Relaxed structures: VS2

In a sheet of VS2, every V atom was replaced by Cr, Mn or Mo. Each began in the structure of VS2, and the atoms and the in-plane lattice relaxed within its symmetry.

A sheet of CrS2, unstable to distortion according to a learned potential, relaxed in LDA (VASP):
3
Lattice="2.9674 0 0 -1.4837 2.5698 0 0 0 15.8946" pbc="T T F"
S 1.484 0.857 6.471
Cr 0 0 7.947
S 0 1.713 9.423

A sheet of MnS2, spin-polarized, not the ground state, relaxed in LDA (VASP):
3
Lattice="3.1198 0 0 -1.5599 2.7018 0 0 0 15.8845" pbc="T T F"
S 1.56 0.901 6.568
Mn 0 0 7.942
S 0 1.801 9.317

A sheet of MoS2, unstable to distortion according to a learned potential, relaxed in LDA (VASP):
3
Lattice="3.0866 0 0 -1.5433 2.6731 0 0 0 16.0438" pbc="T T F"
S 1.543 0.891 6.413
Mo 0 0 8.022
S 0 1.782 9.631

A sheet of MoS2, held on the lattice of VS2, relaxed in LDA (VASP):
3
Lattice="3.0905 0 0 -1.5452 2.6764 0 0 0 15.9498" pbc="T T F"
S 1.545 0.892 6.368
Mo 0 0 7.975
S 0 1.784 9.582
